Relaxed structures: Bi

Films of Bi with (11-20) faces were cut to different thicknesses. Each has the bulk's composition, and bare surfaces. The in-plane lattice was held at the bulk's, and all atoms relaxed.

The (11-20) surface of Bi (R-3m), 4.5 Å film, relaxed in PBEsol (VASP):
4
Lattice="6.5102 -0.0004 0 -0.2158 4.6742 0 0 0 15.2632" pbc="T T F"
Bi 4.774 0.004 6.666
Bi 1.52 4.67 6.666
Bi 1.411 2.341 8.597
Bi 4.883 2.333 8.597

The (11-20) surface of Bi (R-3m), 6.8 Å film, relaxed in PBEsol (VASP):
6
Lattice="6.5102 -0.0004 0 -0.2158 4.6742 0 0 0 17.5264" pbc="T T F"
Bi 4.675 0.069 6.625
Bi 1.619 4.605 6.625
Bi 1.438 2.27 8.763
Bi 4.856 2.404 8.763
Bi 4.675 0.069 10.901
Bi 1.619 4.605 10.901

The (11-20) surface of Bi (R-3m), 9.1 Å film, relaxed in PBEsol (VASP):
8
Lattice="6.5102 -0.0004 0 -0.2158 4.6742 0 0 0 19.7896" pbc="T T F"
Bi 1.745 0.077 6.613
Bi 4.549 4.597 6.613
Bi 4.876 2.234 8.569
Bi 1.418 2.439 8.569
Bi 4.781 0.102 11.221
Bi 1.513 4.572 11.221
Bi 1.402 2.26 13.176
Bi 4.893 2.414 13.176

The (11-20) surface of Bi (R-3m), 11.3 Å film, relaxed in PBEsol (VASP):
10
Lattice="6.5102 -0.0004 0 -0.2158 4.6742 0 0 0 22.0528" pbc="T T F"
Bi 4.711 0.086 6.66
Bi 1.583 4.588 6.66
Bi 1.427 2.256 8.714
Bi 4.867 2.418 8.714
Bi 4.711 0.086 11.026
Bi 1.584 4.588 11.026
Bi 1.427 2.256 13.339
Bi 4.867 2.418 13.339
Bi 4.711 0.086 15.392
Bi 1.583 4.588 15.392
